Relaxed structures: GeAsSe

One point defect at a time was put into a sheet of GeAsSe: As-on-Ge antisite (site 1 of 2); Se vacancy; As vacancy. The perfect cell has 24 atoms. Its lattice was held, and the atoms relaxed.

A neutral As-on-Ge antisite (site 1 of 2) in a sheet of GeAsSe, 24-atom cell, spin-polarized, relaxed in PBEsol (GPAW):
24
Lattice="5.0321 10.1813 0 -10.0641 0 0 0 0 16.347" pbc="T T F"
Se 0.242 1.661 6.395
Se -2.758 8.521 6.395
Se -4.657 1.639 6.479
Se 2.141 8.542 6.479
As -7.163 4.222 6.763
As -2.152 4.247 6.801
As -0.364 5.934 6.801
As -5.417 5.96 6.763
As -8.806 0 7.842
Ge -3.774 0 7.935
Ge -1.061 2.542 8.191
Ge -6.053 2.551 8.182
Ge -1.455 7.639 8.191
Ge 3.537 7.63 8.182
Ge -3.793 5.122 8.425
Ge 1.277 5.06 8.425
As -2.161 0.849 9.592
As -7.138 0.869 9.609
As -5.442 9.312 9.609
As -0.355 9.333 9.592
Se 0.397 3.402 9.867
Se -4.682 3.484 9.889
Se 2.165 6.697 9.889
Se -2.913 6.78 9.867
